YPd2AlGa2 (P-3m1)

This crystal was modelled from YPd2ZnGa2 (P-3m1) by replacing Zn by Al.

How was it computed?
r2SCAN: meta-GGA DFT (our DFT code), gave the structure
PBEsol: plane-wave DFT (our DFT code), relaxed for itself

Computing times, on virtual CPUs of a shared AMD EPYC server
Method | k-points | One run
r2SCAN (our DFT code) | 11×11×6 | 54 s on 1 CPU
PBEsol (our DFT code) | 11×11×6 | 31 s on 1 CPU
r2SCAN+SOC (our DFT code) | 11×11×6 | 50 s on 2 CPUs
r2SCAN-L (VASP) | 11×11×6 | not given
HSE06 (our DFT code) | 9×9×5 | 34 s on 6 CPUs
One run is the wall time to compute the 6-atom cell from scratch, at fixed geometry with those k-points, plus any analysis of its bands, orbitals and charges, which differs between methods.

The plasma energy is the unscreened one, from the bands' slopes on the Fermi surface, which was sampled on a fine grid of its own, and not on the k-mesh. It is not the plasmon's energy, which is shifted by transitions between bands. Among metals that have been measured, Drude fits to optical data mostly come within 10% of such values for simple and noble metals. They are up to about 40% lower for transition metals and their compounds, and lower still for strongly correlated ones. The mean over directions is a root mean square. The resistivity is only the part that phonons cause in a perfect, ordered crystal, by the Boltzmann equation with harmonic phonons and no thermal expansion. In tests, half of 74 compounds measured 1.1 to 2 times r2SCAN's value, or 1.2 to 2.1 times PBEsol's, in part from their defects. A quarter measured more, carbides often several times as much, and a few about a third less than was computed. The mean over directions is the inverse of the mean conductivity, and is near a polycrystal's value.

Where are the atoms?
The crystal is trigonal (P-3m1). Its primitive cell in JSON:
{"lattice_angstrom": [[4.2441, 0.0, 0.0], [-2.122, 3.6755, 0.0], [0.0, 0.0, 6.8246]], "species": ["Al", "Ga", "Ga", "Y", "Pd", "Pd"], "fractional": [[0.0, 0.0, 0.5], [0.3333, 0.6667, 0.7439], [0.6667, 0.3333, 0.2561], [0.0, 0.0, 0.0], [0.3333, 0.6667, 0.3576], [0.6667, 0.3333, 0.6424]]}

What is known of its stability?
At 0 K, r2SCAN finds no imaginary vibration in a supercell of 192 atoms.

What does the calculation predict?
Property | Method and value
Formation energy (eV/atom) | r2SCAN gives −0.800, PBEsol gives −0.786
Volume per atom (Å³) | r2SCAN gives 17.74, PBEsol gives 17.34
Resistivity from phonons at 300 K (mean over directions), in μΩ cm | r2SCAN gives 28.8, PBEsol gives 28.0
Drude plasma energy (mean over directions), in eV | r2SCAN gives 5.53, PBEsol gives 5.44

It has no band gap in r2SCAN. It has none in HSE06 either.